Trigonal TlGaPAs from first principles

This crystal was built from InGaPAs (P3m1; itself made from GaAs by substitution) by replacing In by Tl.

Method
The geometry is from PBEsol (VASP, 450 eV cutoff) under symmetry constraints. Values from the machine-learned potential PET-OMat-S follow a separate relaxation.

Computing times, on virtual CPUs of a shared server
Method | k-points | One run
PBEsol (VASP) | 10×10×5 | not given
r2SCAN+D3(BJ) (GPAW) | 10×10×5 | 2.5 min on 2 CPUs
PET-OMat-S | n/a | under 1 s on 1 CPU
One run is the wall time to compute the 4-atom cell from scratch, at fixed geometry with those k-points, plus any analysis of its bands, orbitals and charges, which differs between methods.

The density of states is a broadened average over interpolated bands, and can be 20% or more from the value at the Fermi level itself. The orbitals' densities at the program's own Fermi level add up to more than the PBEsol density of states. Two such values in three are over 10% too low, and some by half. The formation energy's elemental references include orthorhombic P.

Properties
Property | Method and value
Formation energy (eV/atom) | PBEsol gives 0.000, PET-OMat-S gives −0.027
Volume per atom (Å³) | PBEsol gives 24.81, PET-OMat-S gives 26.15
Bulk modulus (GPa) | PET-OMat-S gives 51
Density of states at E_F (states/eV per atom) | PBEsol gives 0.04
Highest phonon at Γ (cm⁻¹) | PBEsol gives 292, PET-OMat-S gives 283

It has no band gap in PBEsol.

Stability
At 0 K, PBEsol finds no imaginary vibration at the zone centre, though PET-OMat-S finds a vibration that is very soft or unstable.

Structure
The crystal is trigonal (P3m1). Its primitive cell in POSCAR format:
TlGaPAs
1.0
4.0949 0 0
-2.0475 3.5463 0
0 0 6.8353
P Ga As Tl
1 1 1 1
Direct
0.6667 0.3333 0.8923
0.3333 0.6667 0.9916
0.3333 0.6667 0.3506
0.6667 0.3333 0.5135